PbGe2Te3 (Cm)

PbGe2Te3 was modelled from SnGe2Te3 (Cm; itself made from GeTe by substitution) by replacing Sn by Pb.

Method
We optimised the atoms and lattice with plane-wave PBEsol in our DFT code, keeping the symmetry. For comparison we relaxed it with the hybrid HSE06 (our DFT code), the machine-learned potential PET-OMat-S and r2SCAN (our DFT code).

Computing times, on virtual CPUs of a shared AMD EPYC server
Method | k-points | One run
PBEsol (our DFT code) | 7×7×11 | 2.7 min on 1 CPU
r2SCAN (our DFT code) | 7×7×11 | 2.3 min on 1 CPU
HSE06 (our DFT code) | 7×7×10 | 1.8 min on 12 CPUs
HSE12 (VASP) | 3×3×4 | not given
PET-OMat-S | n/a | under 1 s on 1 CPU
One run is the wall time to compute the 6-atom cell from scratch, at fixed geometry with those k-points, plus any analysis of its bands, orbitals and charges, which differs between methods. Semilocal runs correct the energies, forces and stresses of HSE12 (VASP) for a coarse k-mesh, and a single run's time leaves them out.

The relaxed crystal lies within 0.1 Å of the higher symmetry Imm2. In a test of crystals so near a higher symmetry, about one in twenty had stopped over 1 meV per atom short of its minimum. Spin-orbit coupling is left out of the properties listed below, though the crystal holds Pb and Te.

Structure
The crystal is monoclinic (Cm). Its primitive cell in POSCAR format:
PbGe2Te3
1.0
3.7566 -6.4825 0.045
3.7566 6.4825 0.045
-2.4579 0 3.5162
Ge Pb Te
2 1 3
Direct
0.3421 0.0173 0.9981
0.0173 0.3421 0.9981
0.6662 0.6662 0.9819
0.8105 0.4462 0.4367
0.4462 0.8105 0.4367
0.1547 0.1547 0.4596

Ge has 6 Te at 2.80 to 3.43 Å.

Properties
Property | Method and value
Band gap (eV) | PBEsol gives 0.53, HSE06 gives 0.88, r2SCAN gives 0.76
Formation energy (eV/atom) | PBEsol gives −0.161, HSE06 gives −0.169, PET-OMat-S gives −0.187, r2SCAN gives −0.165
Volume per atom (Å³) | PBEsol gives 28.78, HSE06 gives 30.70, PET-OMat-S gives 31.39, r2SCAN gives 31.25
Bulk modulus (GPa) | PBEsol gives 40, PET-OMat-S gives 29, r2SCAN gives 28
Harmonic-mean electron mass (m_e) | HSE06 gives 0.190, r2SCAN gives 0.207
Harmonic-mean hole mass (m_e) | HSE06 gives 0.20, r2SCAN gives 0.23
Shear modulus (GPa) | PBEsol gives 19, PET-OMat-S gives 16, r2SCAN gives 16

In PBEsol the gap is indirect; the valence edge is mainly Te p and Ge s. TM in the program VASP has no result, as its relaxation didn't settle in 14 steps.

Stability
The polar vibrations of monochalcogenides of Ge, Sn or Pb are sensitive to the pseudopotential, the basis and, with a narrow gap or none, the k-mesh. Under one functional, two programs can differ on them by tens of cm⁻¹, and even on whether the cell is stable, so a difference between methods needn't come from the functional. At 0 K, PBEsol finds no imaginary vibration at the zone centre.